Relaxed structures: Ca3Co2O6

In Ca3Co2O6, one Co atom in 8 (site 1 of 2) was replaced by Mn or Ir. All runs used one cell of 44 atoms, in which the atoms and the lattice relaxed.

Ca3Co2O6 (R-3c), spin-polarized, relaxed in HSE06:
{"group": "R-3c", "cell": {"a": 9.055, "c": 10.34}, "sites": [["Ca", "18e", 0, 0.3681, 0.25], ["Co", "6a", 0, 0, 0.25], ["Co", "6b", 0, 0, 0], ["O", "36f", 0.0203, 0.1729, 0.3844]]}

Ca3Co2O6 (R-3c), spin-polarized, relaxed in r2SCAN+rVV10:
{"group": "R-3c", "cell": {"a": 8.992, "c": 10.373}, "sites": [["Ca", "18e", 0, 0.369, 0.25], ["Co", "6a", 0, 0, 0.25], ["Co", "6b", 0, 0, 0], ["O", "36f", 0.0211, 0.1746, 0.3855]]}

Mn substituting for Co (site 1 of 2) in Ca3Co2O6 (R-3c), 1 in 8, spin-polarized, relaxed in HSE06:
{"group": "C2", "cell": {"a": 14.799, "b": 9.052, "c": 8.66, "beta": 122.01}, "sites": [["Ca", "2a", 0, 0.257, 0], ["Ca", "2b", 0, 0.7559, 0.5], ["Ca", "4c", 0.0647, 0.4495, 0.3802], ["Ca", "4c", 0.0694, 0.9315, 0.8925], ["Ca", "4c", 0.182, 0.8079, 0.3624], ["Ca", "4c", 0.1831, 0.3104, 0.8648], ["Ca", "4c", 0.245, 0.4925, 0.2401], ["Co", "2a", 0, 0.6191, 0], ["Co", "4c", 0.1223, 0.1235, 0.376], ["Co", "4c", 0.127, 0.6244, 0.8721], ["Co", "4c", 0.2481, 0.1302, 0.2504], ["Mn", "2b", 0, 0.1237, 0.5], ["O", "4c", 0.0165, 0.6969, 0.246], ["O", "4c", 0.0242, 0.172, 0.7361], ["O", "4c", 0.0802, 0.4554, 0.9458], ["O", "4c", 0.0822, 0.97, 0.4763], ["O", "4c", 0.1035, 0.0193, 0.1721], ["O", "4c", 0.1058, 0.528, 0.6618], ["O", "4c", 0.1303, 0.2295, 0.5719], ["O", "4c", 0.1543, 0.7206, 0.0906], ["O", "4c", 0.1646, 0.2866, 0.2898], ["O", "4c", 0.1742, 0.7879, 0.7957], ["O", "4c", 0.23, 0.0579, 0.0179], ["O", "4c", 0.2324, 0.5654, 0.5064]]}

Ir substituting for Co (site 1 of 2) in Ca3Co2O6 (R-3c), 1 in 8, spin-polarized, relaxed in HSE06:
{"group": "R32", "cell": {"a": 9.037, "c": 20.93}, "sites": [["Ca", "9d", 0, 0.6367, 0], ["Ca", "9e", 0, 0.6303, 0.5], ["Ca", "18f", 0.0031, 0.3685, 0.2507], ["Co", "3b", 0, 0, 0.5], ["Co", "6c", 0, 0, 0.1293], ["Co", "6c", 0, 0, 0.2521], ["Co", "6c", 0, 0, 0.3757], ["Ir", "3a", 0, 0, 0], ["O", "18f", 0.0134, 0.8428, 0.4329], ["O", "18f", 0.0171, 0.1714, 0.6815], ["O", "18f", 0.0273, 0.1759, 0.1854], ["O", "18f", 0.0398, 0.8607, 0.9288]]}

Ir substituting for Co (site 1 of 2) in Ca3Co2O6 (R-3c), 1 in 8, spin-polarized, relaxed in PBEsol:
{"group": "R32", "cell": {"a": 8.957, "c": 20.916}, "sites": [["Ca", "9d", 0, 0.6339, 0], ["Ca", "9e", 0, 0.6315, 0.5], ["Ca", "18f", 0.005, 0.3695, 0.2501], ["Co", "3b", 0, 0, 0.5], ["Co", "6c", 0, 0, 0.1298], ["Co", "6c", 0, 0, 0.2521], ["Co", "6c", 0, 0, 0.375], ["Ir", "3a", 0, 0, 0], ["O", "18f", 0.0174, 0.8421, 0.4304], ["O", "18f", 0.0216, 0.1762, 0.68], ["O", "18f", 0.0285, 0.1793, 0.183], ["O", "18f", 0.0379, 0.8602, 0.929]]}

Ir substituting for Co (site 1 of 2) in Ca3Co2O6 (R-3c), 1 in 8, spin-polarized, relaxed in r2SCAN:
{"group": "R32", "cell": {"a": 9.01, "c": 21.058}, "sites": [["Ca", "9d", 0, 0.6333, 0], ["Ca", "9e", 0, 0.631, 0.5], ["Ca", "18f", 0.0049, 0.3694, 0.2503], ["Co", "3b", 0, 0, 0.5], ["Co", "6c", 0, 0, 0.1288], ["Co", "6c", 0, 0, 0.2517], ["Co", "6c", 0, 0, 0.3754], ["Ir", "3a", 0, 0, 0], ["O", "18f", 0.0158, 0.8422, 0.4318], ["O", "18f", 0.019, 0.1737, 0.6811], ["O", "18f", 0.0258, 0.1765, 0.1836], ["O", "18f", 0.0365, 0.8589, 0.9296]]}

Ir substituting for Co (site 1 of 2) in Ca3Co2O6 (R-3c), 1 in 8, spin-polarized, relaxed in r2SCAN+rVV10:
{"group": "R32", "cell": {"a": 8.971, "c": 21.005}, "sites": [["Ca", "9d", 0, 0.6304, 0], ["Ca", "9e", 0, 0.6331, 0.5], ["Ca", "18f", 0.0038, 0.3698, 0.7504], ["Co", "3a", 0, 0, 0], ["Co", "6c", 0, 0, 0.1245], ["Co", "6c", 0, 0, 0.2482], ["Co", "6c", 0, 0, 0.371], ["Ir", "3b", 0, 0, 0.5], ["O", "18f", 0.0166, 0.8427, 0.932], ["O", "18f", 0.0197, 0.1744, 0.1811], ["O", "18f", 0.0254, 0.1767, 0.6839], ["O", "18f", 0.0356, 0.8576, 0.4293]]}
